Triclinic CdVBiO6 from first principles

CdVBiO6 was built from CdV2O6 (C2/m) by replacing 50% of the V by Ta in an ordered pattern, then rearranging the Ta and V atoms into a pattern of space group P-1, then replacing Ta by Bi.

How was it computed?
We optimised the atoms and lattice with plane-wave PBEsol in GPAW, keeping the symmetry. We then ran the hybrid PBEsol0 (VASP) on the result. For comparison we relaxed it with local-orbital PBE+U (SIESTA; U = 3.5 eV on V 3d).

Computing times, on virtual CPUs of a shared server
Method | k-points | One run
PBEsol (GPAW) | 4×3×3 | 4.1 min on 8 CPUs
PBE+U (SIESTA) | 4×3×3 | not given
r2SCAN (VASP) | 4×3×3 | not given
PBEsol0 (VASP) | 2×2×2 | not given
One run is the wall time to compute the 18-atom cell from scratch, at fixed geometry with those k-points, plus any analysis of its bands, orbitals and charges, which differs between methods.

Spin-orbit coupling is left out of the properties listed below, though the crystal holds Bi.

Where are the atoms?
Triclinic, P-1 (No. 2), with a = 5.295 Å, b = 6.884 Å, c = 7.536 Å, α = 67.1°, β = 71.0°, γ = 81.0°
O 2i (0.640, 0.198, 0.657), 2i (0.202, 0.178, 0.174), 2i (0.069, 0.421, 0.730), 2i (0.556, 0.368, 0.221), 2i (0.762, 0.063, 0.084), 2i (0.285, 0.063, 0.556)
Bi 2i (0.051, 0.861, 0.231)
V 2i (0.463, 0.128, 0.282)
Cd 1c (0, 1/2, 0), 1h (1/2, 1/2, 1/2)

What does the calculation predict?
Property | PBEsol | PBEsol0 | PBE+U
Band gap (eV) | 0.85 | 2.88 | 0.45
Formation energy (eV/atom) | −1.440 | n/a | n/a
Volume per atom (Å³) | 13.28 | n/a | 14.11
Harmonic-mean electron mass (m_e) | 0.948 | n/a | 0.891
Harmonic-mean hole mass (m_e) | 1.46 | n/a | 1.45

In PBEsol the gap is direct; the valence edge is mainly O p; the conduction edge is mainly O p and Bi s.

What is known of its stability?
At 0 K, the machine-learned potential PET-MAD-S 1.6 finds no imaginary vibration in a supercell of 72 atoms.